Relaxed structures: LaLuO2S

In strained LaLuO2S, one La atom in 7 was replaced by Ca or Sr. All runs used one cell of 35 atoms, in which the atoms and the lattice normal to the strained plane relaxed.

LaLuO2S (P3m1), under +1.5% of biaxial strain in the (0001) plane (on the ordered crystal's own axes), relaxed in PBE (VASP):
{"group": "P3m1", "cell": {"a": 4.024, "c": 7.902}, "sites": [["La", "1a", 0, 0, 0.8232], ["Lu", "1c", "2/3", "1/3", 0.3908], ["O", "1b", "1/3", "2/3", 0.8904], ["O", "1c", "2/3", "1/3", 0.639], ["S", "1a", 0, 0, 0.2566]]}

Ca substituting for La in LaLuO2S (P3m1), under +1.5% of biaxial strain in the (0001) plane (on the ordered crystal's own axes), 1 in 7, spin-polarized, relaxed in PBE (VASP):
{"group": "P3", "cell": {"a": 10.646, "c": 7.871}, "sites": [["Ca", "1a", 0, 0, 0.8177], ["La", "3d", 0.1443, 0.4262, 0.8237], ["La", "3d", 0.4269, 0.2854, 0.8224], ["Lu", "1b", "1/3", "2/3", 0.3912], ["Lu", "3d", 0.047, 0.8092, 0.3931], ["Lu", "3d", 0.4755, 0.0942, 0.3882], ["O", "1b", "1/3", "2/3", 0.6405], ["O", "1c", "2/3", "1/3", 0.8866], ["O", "3d", 0.0485, 0.8033, 0.6421], ["O", "3d", 0.0942, 0.6165, 0.8927], ["O", "3d", 0.2428, 0.0488, 0.8915], ["O", "3d", 0.4733, 0.0935, 0.6373], ["S", "1a", 0, 0, 0.2595], ["S", "3d", 0.1444, 0.4282, 0.2553], ["S", "3d", 0.428, 0.2854, 0.2551]]}

Sr substituting for La in LaLuO2S (P3m1), under +1.5% of biaxial strain in the (0001) plane (on the ordered crystal's own axes), 1 in 7, spin-polarized, relaxed in PBE (VASP):
{"group": "P3", "cell": {"a": 10.646, "c": 7.911}, "sites": [["La", "3d", 0.1438, 0.4289, 0.8234], ["La", "3d", 0.4302, 0.2877, 0.8206], ["Lu", "1b", "1/3", "2/3", 0.3926], ["Lu", "3d", 0.0472, 0.808, 0.3944], ["Lu", "3d", 0.4762, 0.0947, 0.3863], ["O", "1b", "1/3", "2/3", 0.6408], ["O", "1c", "2/3", "1/3", 0.8868], ["O", "3d", 0.0484, 0.8026, 0.6423], ["O", "3d", 0.0955, 0.6179, 0.8933], ["O", "3d", 0.2567, 0.0515, 0.8938], ["O", "3d", 0.4783, 0.0947, 0.6342], ["S", "1a", 0, 0, 0.264], ["S", "3d", 0.1449, 0.4286, 0.2567], ["S", "3d", 0.4274, 0.2852, 0.254], ["Sr", "1a", 0, 0, 0.8193]]}
